Relaxed structures: CdTe

In CdTe, one Cd atom in 12 was replaced by Rh or Ir. All runs used one cell of 24 atoms, in which the atoms and the lattice relaxed.

CdTe (P3121), relaxed in OFR2 (VASP):
{"group": "P3_121", "cell": {"a": 4.51, "c": 10.358}, "sites": [["Cd", "3a", 0, 0.5014, "2/3"], ["Te", "3b", 0, 0.5008, "1/6"]]}

Rh substituting for Cd in CdTe (P3121), 1 in 12, spin-polarized, relaxed in r2SCAN (our DFT code):
24
Lattice="4.404 -7.7432 -0.1577 4.404 7.7432 0.1577 0 0.2043 10.4599" pbc="T T T"
Cd 3.49 -1.831 -0.026
Cd 5.622 1.813 0.312
Te 5.667 -2.113 1.736
Te 3.682 -6.16 1.827
Te 1.237 -1.991 1.778
Te 3.185 1.598 2.046
Cd 3.949 -3.797 3.457
Rh 1.261 0.068 3.487
Cd 5.856 0.068 3.487
Cd 3.949 3.934 3.516
Te 3.185 -1.462 4.927
Te 3.682 6.296 5.146
Te 1.237 2.128 5.196
Te 5.667 2.25 5.238
Cd 5.622 -1.677 6.661
Cd 3.546 -5.8 6.889
Cd 1.31 -2.018 7.021
Cd 3.49 1.967 6.999
Te 4.426 -3.578 8.497
Te 2.17 0.17 8.717
Te 6.564 0.17 8.717
Te 4.426 3.919 8.936
Cd 1.31 2.358 10.412
Cd 3.546 6.14 10.544

Rh substituting for Cd in CdTe (P3121), 1 in 12, spin-polarized, relaxed in PBEsol (Quantum ESPRESSO):
24
Lattice="4.3297 -7.6184 -0.1711 4.3297 7.6184 0.1711 0 0.2225 10.2923" pbc="T T T"
Cd 3.497 -1.647 -0.008
Cd 5.567 1.835 0.378
Te 5.631 -2.131 1.728
Te 3.702 -6.099 1.753
Te 1.245 -2.008 1.772
Te 3.11 1.526 2.039
Cd 3.736 -3.732 3.352
Rh 1.248 0.074 3.431
Cd 5.77 0.074 3.431
Cd 3.736 3.881 3.509
Te 3.11 -1.378 4.822
Te 1.245 2.157 5.089
Te 5.631 2.279 5.133
Te 3.702 6.247 5.109
Cd 5.567 -1.687 6.483
Cd 3.547 -5.797 6.794
Cd 3.497 1.795 6.869
Cd 1.386 -2.167 6.96
Te 4.211 -3.435 8.293
Te 1.988 0.185 8.577
Te 6.322 0.185 8.577
Te 4.211 3.806 8.861
Cd 1.386 2.538 10.193
Cd 3.547 6.168 10.36

Rh substituting for Cd in CdTe (P3121), 1 in 12, spin-polarized, relaxed in LDA (our DFT code):
24
Lattice="4.2691 -7.5044 -0.1658 4.2691 7.5044 0.1658 0 0.2149 10.1653" pbc="T T T"
Cd 3.453 -1.611 -0.007
Cd 5.501 1.842 0.356
Te 3.648 -6.021 1.725
Te 5.557 -2.111 1.708
Te 1.236 -1.995 1.754
Te 3.085 1.495 2.005
Cd 3.666 -3.681 3.306
Rh 1.242 0.072 3.388
Cd 5.686 0.072 3.388
Cd 3.666 3.824 3.471
Te 3.085 -1.352 4.772
Te 1.236 2.138 5.023
Te 5.557 2.254 5.069
Te 3.648 6.164 5.052
Cd 5.501 -1.699 6.42
Cd 3.5 -5.729 6.705
Cd 3.453 1.755 6.784
Cd 1.371 -2.144 6.87
Te 4.127 -3.398 8.204
Te 1.946 0.179 8.471
Te 6.221 0.179 8.471
Te 4.127 3.756 8.739
Cd 1.371 2.502 10.072
Cd 3.5 6.087 10.237

Rh substituting for Cd in CdTe (P3121), 1 in 12, spin-polarized, relaxed in OFR2 (VASP):
24
Lattice="4.3326 -7.6234 -0.1692 4.3326 7.6234 0.1692 0 0.219 10.346" pbc="T T T"
Cd 3.473 -1.735 -0.018
Cd 5.569 1.828 0.334
Te 5.613 -2.126 1.735
Te 3.67 -6.11 1.786
Te 1.247 -1.999 1.783
Te 3.139 1.538 2.035
Cd 3.753 -3.742 3.384
Rh 1.258 0.073 3.449
Cd 5.73 0.073 3.449
Cd 3.753 3.888 3.514
Te 3.139 -1.392 4.863
Te 1.247 2.145 5.115
Te 3.67 6.256 5.111
Te 5.613 2.272 5.162
Cd 5.569 -1.682 6.563
Cd 3.525 -5.756 6.8
Cd 3.473 1.881 6.915
Cd 1.33 -2.061 6.962
Te 4.28 -3.485 8.372
Te 2.069 0.182 8.622
Te 6.398 0.182 8.622
Te 4.28 3.85 8.871
Cd 1.33 2.426 10.282
Cd 3.525 6.121 10.443

Rh substituting for Cd in CdTe (P3121), 1 in 12, spin-polarized, relaxed in r2SCAN+rVV10 (our DFT code):
24
Lattice="4.3644 -7.662 -0.1639 4.3644 7.662 0.1639 0 0.2119 10.3922" pbc="T T T"
Cd 3.492 -1.726 -0.012
Cd 5.595 1.865 0.306
Te 3.63 -6.049 1.742
Te 5.645 -2.116 1.738
Te 1.253 -2.008 1.791
Te 3.163 1.563 2.007
Cd 3.818 -3.745 3.425
Rh 1.282 0.071 3.464
Cd 5.892 0.071 3.464
Cd 3.818 3.886 3.503
Te 3.163 -1.422 4.921
Te 1.253 2.149 5.137
Te 5.645 2.257 5.19
Te 3.63 6.19 5.186
Cd 5.595 -1.724 6.622
Cd 3.554 -5.815 6.825
Cd 3.492 1.867 6.94
Cd 1.36 -2.103 7.001
Te 4.289 -3.518 8.415
Te 2.07 0.177 8.66
Te 6.447 0.177 8.66
Te 4.289 3.872 8.905
Cd 1.36 2.456 10.319
Cd 3.554 6.168 10.496
